Relaxed structures: InAl3As4

Films of InAl3As4 with (010) faces were cut to different thicknesses. Each has the bulk's composition, and bare surfaces. Indices refer to the conventional cell of the ordered crystal (Cm). On the cubic axes of the simpler crystal in which Al and In aren't told apart, (010) is of the type {110}. The in-plane lattice was held at the bulk's, and all atoms relaxed.

The (010) surface of InAl3As4 (Cm), 4.1 Å film, relaxed in PBEsol (VASP):
16
Lattice="7.0763 -0.0003 0 -2.3571 13.3427 0 0 0 15.0427" pbc="T T F"
As 1.379 0.809 6.202
As 5.979 4.383 6.173
As 1.463 11.004 6.227
As 3.743 7.696 6.409
In 0.975 3.182 7.215
Al 1.03 13.198 7.207
Al 5.681 6.512 7.322
Al 3.345 9.923 7.335
Al 4.523 3.251 7.708
Al 4.502 13.184 7.721
Al 2.208 6.526 7.835
In -0.203 9.853 7.827
As 4.922 1.025 8.634
As 2.642 4.332 8.816
As 0.2 7.48 8.841
As 4.801 11.054 8.87

The (010) surface of InAl3As4 (Cm), 6.1 Å film, relaxed in PBEsol (VASP):
24
Lattice="7.0763 -0.0003 0 -2.3571 13.3427 0 0 0 17.0854" pbc="T T F"
As 1.279 10.898 6.166
As 1.204 0.655 6.299
As 5.717 4.196 6.273
As 3.509 7.541 6.319
In 0.992 3.207 6.814
Al 5.639 6.533 6.948
Al 3.363 9.899 6.908
Al 1.064 13.198 6.936
Al 0.232 0.137 8.543
As 4.929 0.983 8.543
Al 4.911 3.509 8.543
As 2.602 4.374 8.543
Al 2.605 6.857 8.543
As 0.177 7.502 8.543
In 0.259 10.16 8.543
As 4.818 10.997 8.543
Al 5.639 6.533 10.137
Al 1.064 13.198 10.15
Al 3.363 9.899 10.177
In 0.992 3.207 10.271
As 1.204 0.655 10.787
As 5.717 4.196 10.813
As 3.509 7.541 10.767
As 1.279 10.898 10.919

The (010) surface of InAl3As4 (Cm), 8.2 Å film, relaxed in PBEsol (VASP):
32
Lattice="7.0763 -0.0003 0 -2.3571 13.3427 0 0 0 19.1281" pbc="T T F"
As 1.286 10.901 6.116
As 5.736 4.204 6.213
As 1.185 0.65 6.296
As 3.532 7.549 6.335
In 0.937 3.169 6.95
Al 3.29 9.871 7.04
Al 0.993 13.141 7.038
Al 5.604 6.481 7.072
Al 0.116 0.074 8.437
Al 4.84 3.434 8.372
In 0.129 10.092 8.355
Al 2.532 6.801 8.453
As 4.851 0.949 8.584
As 2.569 4.335 8.595
As 0.138 7.464 8.611
As 4.733 10.954 8.662
As 1.316 0.792 10.517
As 5.912 4.282 10.466
As 3.673 7.621 10.544
As 1.39 11.007 10.533
Al 3.711 0.129 10.675
Al -1.062 6.745 10.691
In 1.307 3.42 10.774
Al 3.661 10.105 10.756
Al 4.468 3.2 12.089
Al 2.172 6.47 12.09
Al 4.425 13.152 12.056
In -0.242 9.84 12.178
As 4.711 0.878 12.793
As 0.006 7.321 12.832
As 4.558 10.875 12.915
As 2.464 4.23 13.012

The (010) surface of InAl3As4 (Cm), 10.2 Å film, relaxed in PBEsol (VASP):
40
Lattice="7.0763 -0.0003 0 -2.3571 13.3427 0 0 0 21.1708" pbc="T T F"
As 1.247 10.884 6.126
As 1.165 0.613 6.327
As 5.68 4.168 6.268
As 3.484 7.521 6.347
In 0.906 3.14 6.895
Al 3.268 9.857 6.988
Al 0.989 13.129 7.031
Al 5.564 6.465 7.053
In 0.132 10.087 8.403
Al 0.12 0.065 8.495
Al 4.824 3.427 8.462
As 2.554 4.332 8.491
Al 2.5 6.789 8.485
As 4.86 0.942 8.565
As 0.112 7.457 8.566
As 4.736 10.948 8.568
Al 3.683 0.096 10.585
As 1.281 0.759 10.585
In 1.263 3.407 10.585
As 5.839 4.245 10.585
Al -1.13 6.726 10.585
As 3.597 7.582 10.585
Al 3.642 10.063 10.585
As 1.355 10.967 10.585
As 4.86 0.942 12.606
As 0.112 7.457 12.604
As 4.736 10.948 12.603
Al 0.12 0.065 12.676
Al 4.824 3.427 12.708
As 2.554 4.332 12.679
Al 2.5 6.789 12.686
In 0.132 10.087 12.768
Al 5.564 6.465 14.118
Al 0.989 13.129 14.14
Al 3.268 9.857 14.183
In 0.906 3.14 14.276
As 1.165 0.613 14.843
As 3.484 7.521 14.824
As 5.68 4.168 14.903
As 1.247 10.884 15.045
